Relaxed structures: Hf3Zr2S6Te4

Sheets with different numbers of layers were taken from layered Hf3Zr2S6Te4, stacked as in the bulk. Each sheet stands free in vacuum, and its atoms and in-plane lattice relaxed.

Hf3Zr2S6Te4 (Cm), relaxed in r2SCAN+D3(BJ):
{"group": "Cm", "cell": {"a": 23.063, "b": 3.732, "c": 9.396, "beta": 102.76}, "sites": [["Hf", "2a", 0.0072, 0, 0.9997], ["Hf", "2a", 0.1926, 0, 0.5998], ["Hf", "2a", 0.2926, 0.5, 0.3989], ["S", "2a", 0.0174, 0.5, 0.1894], ["S", "2a", 0.0843, 0, 0.6036], ["S", "2a", 0.1156, 0, 0.9939], ["S", "2a", 0.184, 0.5, 0.4095], ["S", "2a", 0.2096, 0.5, 0.7918], ["S", "2a", 0.4902, 0, 0.807], ["Te", "2a", 0.276, 0, 0.1654], ["Te", "2a", 0.3203, 0, 0.6333], ["Te", "2a", 0.3794, 0.5, 0.9656], ["Te", "2a", 0.4234, 0.5, 0.4399], ["Zr", "2a", 0.0997, 0.5, 0.7992], ["Zr", "2a", 0.4077, 0, 0.2032]]}

A sheet of Hf3Zr2S6Te4 (Cm), 1 layer, relaxed in rVV10:
15
Lattice="16.6555 -0.002 0 -0.4258 3.7439 0 0 0 16.7445" pbc="T T F"
Te 2.077 0.236 6.353
Te 5.337 2.503 6.569
S 15.235 1.733 6.85
S 11.831 3.242 6.943
S 8.881 1.01 7.097
Zr 2.938 2.23 8.327
Hf 16.084 3.725 8.269
Hf 6.718 0.764 8.409
Zr 13.157 1.496 8.352
Hf 9.802 3.011 8.449
S 0.744 1.981 9.635
S 14.039 3.493 9.765
S 11.07 1.259 9.862
Te 4.356 0.495 10.183
Te 7.568 2.757 10.355

A sheet of Hf3Zr2S6Te4 (Cm), 1 layer, relaxed in r2SCAN+D3(BJ):
15
Lattice="16.5166 -0.0021 0 -0.4223 3.7129 0 0 0 16.7445" pbc="T T F"
Te 2.058 0.234 6.37
Te 5.312 2.485 6.601
S 15.103 1.718 6.86
S 11.722 3.214 6.967
S 8.808 1.002 7.13
Zr 2.919 2.212 8.307
Hf 15.952 3.695 8.255
Hf 6.658 0.757 8.428
Zr 13.046 1.484 8.352
Hf 9.716 2.985 8.464
S 0.736 1.964 9.604
S 13.929 3.465 9.742
S 10.982 1.249 9.852
Te 4.309 0.49 10.15
Te 7.503 2.734 10.336

A sheet of Hf3Zr2S6Te4 (Cm), 2 layers, relaxed in rVV10:
30
Lattice="16.6659 -0.0009 0 -0.4258 3.7442 0 0 0 23.1507" pbc="T T F"
Te 2.038 0.232 6.425
Te 5.297 2.499 6.419
S 8.983 1.022 6.962
S 15.327 1.743 7.025
S 11.99 3.26 6.996
Hf 6.769 0.77 8.197
Zr 2.984 2.236 8.34
Hf 9.87 3.019 8.344
Zr 13.229 1.504 8.479
Hf 16.152 3.733 8.462
S 11.051 1.257 9.841
S 0.861 1.994 9.785
S 14.086 3.498 9.93
Te 4.488 0.51 10.111
Te 7.565 2.757 10.138
Te 8.942 1.017 12.994
Te 12.046 3.266 13.04
S 2.415 0.275 13.18
S 15.618 1.776 13.341
S 5.459 2.517 13.287
Hf 0.358 0.041 14.649
Zr 3.282 2.27 14.633
Hf 6.638 0.755 14.79
Hf 13.53 1.539 14.79
Zr 9.74 3.004 14.962
S 4.499 0.512 16.122
S 1.173 2.03 16.083
S 7.493 2.748 16.188
Te 11.267 1.281 16.738
Te 14.466 3.541 16.677

A sheet of Hf3Zr2S6Te4 (Cm), 2 layers, relaxed in r2SCAN+D3(BJ):
30
Lattice="16.5148 -0.0014 0 -0.4221 3.7112 0 0 0 23.1507" pbc="T T F"
Te 2.004 0.228 6.41
Te 5.256 2.477 6.45
S 8.869 1.009 6.991
S 15.148 1.723 6.99
S 11.831 3.225 6.994
Hf 6.678 0.759 8.225
Zr 2.938 2.214 8.297
Zr 13.077 1.487 8.445
Hf 9.744 2.988 8.355
Hf 15.98 3.697 8.396
S 0.816 1.972 9.709
S 10.934 1.243 9.815
S 13.942 3.465 9.862
Te 4.404 0.501 10.066
Te 7.474 2.73 10.128
Te 8.88 1.01 13.002
Te 11.99 3.243 13.087
S 2.405 0.274 13.246
S 5.426 2.497 13.311
S 15.511 1.764 13.42
Hf 0.377 0.043 14.716
Zr 3.281 2.253 14.663
Hf 6.612 0.752 14.779
Hf 13.428 1.527 14.835
Zr 9.686 2.981 14.932
S 4.506 0.512 16.122
S 1.201 2.016 16.119
S 7.456 2.728 16.159
Te 11.165 1.27 16.71
Te 14.348 3.511 16.693
